Monoclinic AgCd2GaTe4 from first principles

AgCd2GaTe4 was derived from AgCd2GaSe4 (Pm) by replacing Se by Te.

How was it computed?
The geometry is from r2SCAN (VASP, 450 eV cutoff) under symmetry constraints. Values from PBEsol (GPAW) and the machine-learned potential PET-MAD-S 1.6 follow a separate relaxation.

Computing times, on virtual CPUs of a shared Intel Xeon server
Method | k-points | One run
r2SCAN (VASP) | 4×6×3 | not given
r2SCAN (GPAW) | 4×6×3 | 5.9 min on 8 CPUs
PBEsol (GPAW) | 4×6×3 | 2 min on 2 CPUs
LAK (VASP) | 4×6×3 | not given
HSE06 (VASP) | 3×4×2 | not given
PET-MAD-S 1.6 | n/a | under 1 s on 1 CPU
One run is the wall time to compute the 8-atom cell from scratch, at fixed geometry with those k-points, plus any analysis of its bands, orbitals and charges, which differs between methods. Semilocal runs correct the energies, forces and stresses of HSE06 (VASP) for a coarse k-mesh, and a single run's time leaves them out.

Where are the atoms?
Monoclinic, Pm (No. 6), with a = 7.459 Å, b = 4.515 Å, c = 7.921 Å, β = 90.4°
Ga 1a (0.511, 0, 0.668)
Te 1a (0.862, 0, 0.675), 1a (0.377, 0, 0.975), 1b (0.898, 1/2, 0.159), 1b (0.383, 1/2, 0.503)
Ag 1a (0.006, 0, 0.998)
Cd 1b (0.983, 1/2, 0.495), 1b (0.529, 1/2, 0.148)

What does the calculation predict?
Property | Method and value
Formation energy (eV/atom) | r2SCAN gives −0.389, PBEsol gives −0.251, PET-MAD-S 1.6 gives −0.410
Volume per atom (Å³) | r2SCAN gives 33.34, PBEsol gives 32.12, PET-MAD-S 1.6 gives 33.30
Bulk modulus (GPa) | PBEsol gives 43, PET-MAD-S 1.6 gives 39
Shear modulus (GPa) | PBEsol gives 13, PET-MAD-S 1.6 gives 11
Debye temperature from elasticity (K) | PBEsol gives 157, PET-MAD-S 1.6 gives 146

It has no band gap in r2SCAN. Local-orbital LDA in the program SIESTA disagrees on the formation energy, giving −0.121 eV/atom. MS-PBEl in the program VASP has no result, as its relaxation didn't settle in 14 steps.

What is known of its stability?
At 0 K, PBEsol finds no imaginary vibration at the zone centre.